Relaxed structures: SrSn5

Films of SrSn5 with (010) faces were cut to different thicknesses. Each has the bulk's composition, and bare surfaces. The in-plane lattice was held at the bulk's, and all atoms relaxed.

SrSn5 (Immm), relaxed in PBEsol (GPAW):
{"group": "Immm", "cell": {"a": 4.59, "b": 6.961, "c": 10.604}, "sites": [["Sn", "2d", 0, 0.5, 0], ["Sn", "8l", 0, 0.212, 0.3369], ["Sr", "2a", 0, 0, 0]]}

The (010) surface of SrSn5 (Immm), 6.9 Å film, relaxed in r2SCAN (VASP):
12
Lattice="10.9309 0 0 0 4.552 0 0 0 19.4314" pbc="T T F"
Sn 1.685 2.276 6.434
Sn 9.246 2.276 6.434
Sn 0 0 7.445
Sr 5.465 2.276 8.362
Sn 1.888 2.276 9.376
Sn 9.042 2.276 9.376
Sn 3.577 0 10.055
Sn 7.354 0 10.055
Sr 0 0 11.069
Sn 5.465 2.276 11.987
Sn 3.78 0 12.998
Sn 7.151 0 12.998

The (010) surface of SrSn5 (Immm), 6.9 Å film, relaxed in PBEsol (GPAW):
12
Lattice="10.6044 0 0 0 4.5894 0 0 0 19.4314" pbc="T T F"
Sn 1.661 2.295 6.505
Sn 8.944 2.295 6.505
Sn 0 0 7.55
Sr 5.302 2.295 8.25
Sn 1.788 2.295 9.431
Sn 8.817 2.295 9.431
Sn 3.514 0 10
Sn 7.09 0 10
Sr 0 0 11.182
Sn 5.302 2.295 11.881
Sn 3.642 0 12.927
Sn 6.963 0 12.927

The (010) surface of SrSn5 (Immm), 10.4 Å film, relaxed in r2SCAN (VASP):
18
Lattice="10.9309 0 0 0 4.552 0 0 0 22.9063" pbc="T T F"
Sn 1.588 2.276 6.387
Sn 9.343 2.276 6.387
Sn 0 0 7.681
Sr 5.465 2.276 8.128
Sn 1.74 2.276 9.387
Sn 9.191 2.276 9.387
Sn 3.58 0 9.97
Sn 7.351 0 9.97
Sr 0 0 11.453
Sn 5.465 2.276 11.453
Sn 3.58 0 12.936
Sn 7.351 0 12.936
Sn 1.74 2.276 13.52
Sn 9.191 2.276 13.52
Sr 5.465 2.276 14.778
Sn 0 0 15.226
Sn 1.588 2.276 16.519
Sn 9.343 2.276 16.519

The (010) surface of SrSn5 (Immm), 10.4 Å film, relaxed in PBEsol (GPAW):
18
Lattice="10.6044 0 0 0 4.5894 0 0 0 22.9063" pbc="T T F"
Sn 1.56 2.295 6.534
Sn 9.045 2.295 6.534
Sn 0 0 7.839
Sr 5.302 2.295 8.105
Sn 1.707 2.295 9.515
Sn 8.897 2.295 9.515
Sn 3.538 0 9.966
Sn 7.066 0 9.966
Sr 0 0 11.453
Sn 5.302 2.295 11.453
Sn 3.538 0 12.94
Sn 7.066 0 12.94
Sn 1.707 2.295 13.392
Sn 8.897 2.295 13.392
Sr 5.302 2.295 14.801
Sn 0 0 15.067
Sn 1.56 2.295 16.372
Sn 9.045 2.295 16.372

The (010) surface of SrSn5 (Immm), 13.9 Å film, relaxed in r2SCAN (VASP):
24
Lattice="10.9309 0 0 0 4.552 0 0 0 26.3811" pbc="T T F"
Sn 1.596 2.276 6.322
Sn 9.335 2.276 6.322
Sn 0 0 7.604
Sr 5.465 2.276 8.138
Sn 1.713 2.276 9.332
Sn 9.218 2.276 9.332
Sn 3.516 0 9.95
Sn 7.415 0 9.95
Sr 0 0 11.424
Sn 5.465 2.276 11.426
Sn 3.674 0 12.901
Sn 7.257 0 12.901
Sn 1.791 2.276 13.48
Sn 9.139 2.276 13.48
Sn 0 0 14.955
Sr 5.465 2.276 14.957
Sn 1.949 2.276 16.431
Sn 8.982 2.276 16.431
Sn 3.753 0 17.049
Sn 7.178 0 17.049
Sr 0 0 18.243
Sn 5.465 2.276 18.777
Sn 3.869 0 20.059
Sn 7.062 0 20.059

The (010) surface of SrSn5 (Immm), 13.9 Å film, relaxed in PBEsol (GPAW):
24
Lattice="10.6044 0 0 0 4.5894 0 0 0 26.3811" pbc="T T F"
Sn 1.575 2.295 6.485
Sn 9.029 2.295 6.485
Sn 0 0 7.773
Sr 5.302 2.295 8.122
Sn 1.666 2.295 9.477
Sn 8.939 2.295 9.477
Sn 3.493 0 9.995
Sn 7.112 0 9.995
Sn 5.302 2.295 11.44
Sr 0 0 11.485
Sn 3.568 0 12.953
Sn 7.037 0 12.953
Sn 1.734 2.295 13.428
Sn 8.87 2.295 13.428
Sn 0 0 14.942
Sr 5.302 2.295 14.896
Sn 1.81 2.295 16.386
Sn 8.795 2.295 16.386
Sn 3.636 0 16.905
Sn 6.968 0 16.905
Sr 0 0 18.259
Sn 5.302 2.295 18.608
Sn 3.727 0 19.896
Sn 6.877 0 19.896
